Relaxed structures: Pb3Zr2TiO9

The amount of P in Pb3Zr2TiO9 was varied, by putting it in place of one O atom (site 8 of 9) in cells of 30 and 15 atoms. In each cell the atoms and the lattice relaxed.

P substituting for O (site 8 of 9) in Pb3Zr2TiO9 (Pm), 5.56% P, relaxed in PBEsol (VASP):
30
Lattice="-4.0121 3.9769 0.0117 -4.0121 -3.9769 0.0117 3.6316 0 13.7461" pbc="T T T"
O -3.898 -1.988 1.491
O -5.863 -0.019 1.54
O -1.851 0.019 1.528
O -3.87 1.988 1.613
Zr -1.892 -1.988 1.856
Zr -1.875 1.988 2.097
O -1.663 1.988 4.075
P -2.129 -1.988 4.449
Pb -4.337 -0.181 5.077
Pb -0.325 0.181 5.065
O -4.208 -1.988 6.785
O -6.12 -0.028 6.829
O -2.108 0.028 6.817
O -4.171 1.988 6.967
Zr -2.17 -1.988 7.302
Zr -2.225 1.988 7.394
O -2.159 -1.988 9.29
O -2.128 1.988 9.347
Pb -0.317 -0.013 9.741
Pb -4.329 0.013 9.753
O -0.172 -1.988 11.269
O -2.174 0.006 11.272
O 1.838 -0.006 11.26
O -0.19 1.988 11.271
Ti -2.305 -1.988 11.514
Ti -2.284 1.988 11.509
O -2.218 -1.988 13.278
O -2.196 1.988 13.312
Pb -4.344 0.008 13.72
Pb -0.332 -0.008 13.708

P substituting for O (site 8 of 9) in Pb3Zr2TiO9 (Pm), 11.1% P, relaxed in PBEsol (VASP):
15
Lattice="0 -3.9949 0 -4.0539 0 -0.0403 0.238 0 -13.834" pbc="T T T"
O -1.709 0 -12.454
O -3.773 -1.997 -12.409
Zr -1.778 -1.997 -12.09
P -1.819 -1.997 -9.395
Pb 0.071 0 -8.664
O -3.785 -1.997 -6.799
O -1.599 0 -6.798
Zr -1.81 -1.997 -6.425
O -1.712 -1.997 -4.424
Pb -0.032 0 -4.106
O -3.838 -1.997 -2.53
O -1.792 0 -2.517
Ti -2.005 -1.997 -2.343
O -1.856 -1.997 -0.525
Pb -0.095 0 -0.211
